Relaxed structures: ZrCuSiAs

Films of ZrCuSiAs with (100) faces were cut to different thicknesses. Each has the bulk's composition, and bare surfaces. Indices refer to the conventional cell of the ordered crystal (P4/nmm). The in-plane lattice was held at the bulk's, and all atoms relaxed.

ZrCuSiAs (P4/nmm), relaxed in PBE (VASP):
{"group": "P4/nmm", "origin": 2, "cell": {"a": 3.675, "c": 9.688}, "sites": [["As", "2c", 0.25, 0.25, 0.3205], ["Cu", "2b", 0.25, 0.75, 0.5], ["Si", "2a", 0.25, 0.75, 0], ["Zr", "2c", 0.25, 0.25, 0.7782]]}

The (100) surface of ZrCuSiAs (P4/nmm), 3.7 Å film, relaxed in PBE (VASP):
8
Lattice="3.6745 0 0 0 9.6878 0 0 0 14.8373" pbc="T T F"
As 0 3.768 5.921
Cu 1.837 5.235 6.535
Si 1.837 9.322 6.75
Zr 1.837 2.312 7.26
Zr 0 7.376 7.577
Si 0 0.366 8.088
Cu 0 4.452 8.302
As 1.837 5.92 8.916

The (100) surface of ZrCuSiAs (P4/nmm), 5.5 Å film, relaxed in PBE (VASP):
12
Lattice="3.6745 0 0 0 9.6878 0 0 0 16.6747" pbc="T T F"
As 0 3.273 6.309
Cu 1.837 4.85 6.577
Zr 0 7.447 6.605
Si 1.837 9.571 6.61
Zr 1.837 2.194 8.337
Cu 0 4.75 8.337
As 1.837 6.712 8.337
Si 0 9.669 8.337
Cu 1.837 4.85 10.098
Zr 0 7.447 10.07
Si 1.837 9.571 10.065
As 0 3.273 10.366

The (100) surface of ZrCuSiAs (P4/nmm), 7.3 Å film, relaxed in PBE (VASP):
16
Lattice="3.6745 0 0 0 9.6878 0 0 0 18.512" pbc="T T F"
As 0 3.4 6.227
Cu 1.837 4.901 6.622
Si 1.837 9.554 6.635
Zr 0 7.474 6.749
Zr 1.837 2.211 8.15
Cu 0 4.812 8.343
Si 0 9.674 8.283
As 1.837 6.636 8.468
As 0 3.052 10.044
Si 1.837 0.014 10.229
Cu 1.837 4.876 10.169
Zr 0 7.477 10.362
Zr 1.837 2.214 11.763
Si 0 0.134 11.877
Cu 0 4.787 11.89
As 1.837 6.288 12.285
